Relaxed structures: WOCl4

Biaxial strain was applied to WOCl4 in the (001) plane. Positive strain is tensile. The atoms and the rest of the lattice relaxed, so that the only stress is the imposed one.

WOCl4 (I4), relaxed in r2SCAN+rVV10 (our DFT code):
{"group": "I4", "cell": {"a": 8.429, "c": 3.901}, "sites": [["Cl", "8c", 0.0705, 0.7396, 0.9553], ["O", "2a", 0, 0, 0.4372], ["W", "2a", 0, 0, 0.8809]]}

WOCl4 (I4), relaxed in rVV10 (our DFT code):
{"group": "I4", "cell": {"a": 8.398, "c": 3.937}, "sites": [["Cl", "8c", 0.0718, 0.7351, 0.9549], ["O", "2a", 0, 0, 0.4365], ["W", "2a", 0, 0, 0.8833]]}

WOCl4 (I4), relaxed in LDA (SIESTA):
{"group": "I4", "cell": {"a": 8.07, "c": 3.798}, "sites": [["Cl", "8c", 0.0776, 0.7295, 0.9524], ["O", "2a", 0, 0, 0.431], ["W", "2a", 0, 0, 0.8986]]}

WOCl4 (I4), -1% biaxial strain in the (001) plane, relaxed in r2SCAN+rVV10 (our DFT code):
{"group": "I4", "cell": {"a": 8.344, "c": 3.91}, "sites": [["Cl", "8c", 0.0716, 0.7374, 0.9556], ["O", "2a", 0, 0, 0.4373], ["W", "2a", 0, 0, 0.8798]]}

WOCl4 (I4), -1% biaxial strain in the (001) plane, relaxed in rVV10 (our DFT code):
{"group": "I4", "cell": {"a": 8.314, "c": 3.95}, "sites": [["Cl", "8c", 0.073, 0.7329, 0.9552], ["O", "2a", 0, 0, 0.4367], ["W", "2a", 0, 0, 0.8818]]}

WOCl4 (I4), -1% biaxial strain in the (001) plane, relaxed in LDA (SIESTA):
{"group": "I4", "cell": {"a": 7.99, "c": 3.807}, "sites": [["Cl", "8c", 0.0785, 0.7272, 0.953], ["O", "2a", 0, 0, 0.4308], ["W", "2a", 0, 0, 0.8966]]}

WOCl4 (I4), -0.5% biaxial strain in the (001) plane, relaxed in r2SCAN+rVV10 (our DFT code):
{"group": "I4", "cell": {"a": 8.386, "c": 3.905}, "sites": [["Cl", "8c", 0.071, 0.7385, 0.9554], ["O", "2a", 0, 0, 0.4372], ["W", "2a", 0, 0, 0.8804]]}

WOCl4 (I4), -0.5% biaxial strain in the (001) plane, relaxed in rVV10 (our DFT code):
{"group": "I4", "cell": {"a": 8.356, "c": 3.943}, "sites": [["Cl", "8c", 0.0727, 0.7341, 0.955], ["O", "2a", 0, 0, 0.4366], ["W", "2a", 0, 0, 0.8827]]}

WOCl4 (I4), -0.5% biaxial strain in the (001) plane, relaxed in LDA (SIESTA):
{"group": "I4", "cell": {"a": 8.03, "c": 3.802}, "sites": [["Cl", "8c", 0.0779, 0.7282, 0.9527], ["O", "2a", 0, 0, 0.4309], ["W", "2a", 0, 0, 0.8976]]}

WOCl4 (I4), +0.5% biaxial strain in the (001) plane, relaxed in r2SCAN+rVV10 (our DFT code):
{"group": "I4", "cell": {"a": 8.471, "c": 3.897}, "sites": [["Cl", "8c", 0.07, 0.7407, 0.9552], ["O", "2a", 0, 0, 0.437], ["W", "2a", 0, 0, 0.8814]]}

WOCl4 (I4), +0.5% biaxial strain in the (001) plane, relaxed in rVV10 (our DFT code):
{"group": "I4", "cell": {"a": 8.44, "c": 3.932}, "sites": [["Cl", "8c", 0.0714, 0.7363, 0.9547], ["O", "2a", 0, 0, 0.4364], ["W", "2a", 0, 0, 0.884]]}

WOCl4 (I4), +0.5% biaxial strain in the (001) plane, relaxed in LDA (SIESTA):
{"group": "I4", "cell": {"a": 8.111, "c": 3.795}, "sites": [["Cl", "8c", 0.0773, 0.7307, 0.9523], ["O", "2a", 0, 0, 0.4312], ["W", "2a", 0, 0, 0.8992]]}

WOCl4 (I4), +1% biaxial strain in the (001) plane, relaxed in r2SCAN+rVV10 (our DFT code):
{"group": "I4", "cell": {"a": 8.513, "c": 3.893}, "sites": [["Cl", "8c", 0.0695, 0.7419, 0.9551], ["O", "2a", 0, 0, 0.437], ["W", "2a", 0, 0, 0.8819]]}

WOCl4 (I4), +1% biaxial strain in the (001) plane, relaxed in rVV10 (our DFT code):
{"group": "I4", "cell": {"a": 8.482, "c": 3.927}, "sites": [["Cl", "8c", 0.0707, 0.7374, 0.9546], ["O", "2a", 0, 0, 0.4363], ["W", "2a", 0, 0, 0.8846]]}

WOCl4 (I4), +1% biaxial strain in the (001) plane, relaxed in LDA (SIESTA):
{"group": "I4", "cell": {"a": 8.151, "c": 3.792}, "sites": [["Cl", "8c", 0.077, 0.7319, 0.952], ["O", "2a", 0, 0, 0.4314], ["W", "2a", 0, 0, 0.9001]]}

WOCl4 (I4), +1% biaxial strain in the (001) plane, other dimensions held, relaxed in r2SCAN+rVV10 (our DFT code):
{"group": "I4", "cell": {"a": 8.513, "c": 3.901}, "sites": [["Cl", "8c", 0.0695, 0.742, 0.9553], ["O", "2a", 0, 0, 0.4373], ["W", "2a", 0, 0, 0.8811]]}

WOCl4 (I4), +1% biaxial strain in the (001) plane, other dimensions held, relaxed in rVV10 (our DFT code):
{"group": "I4", "cell": {"a": 8.482, "c": 3.937}, "sites": [["Cl", "8c", 0.0707, 0.7375, 0.9548], ["O", "2a", 0, 0, 0.4367], ["W", "2a", 0, 0, 0.8835]]}

WOCl4 (I4), +1% biaxial strain in the (001) plane, other dimensions held, relaxed in LDA (SIESTA):
{"group": "I4", "cell": {"a": 8.151, "c": 3.798}, "sites": [["Cl", "8c", 0.0766, 0.7319, 0.9523], ["O", "2a", 0, 0, 0.4313], ["W", "2a", 0, 0, 0.8989]]}
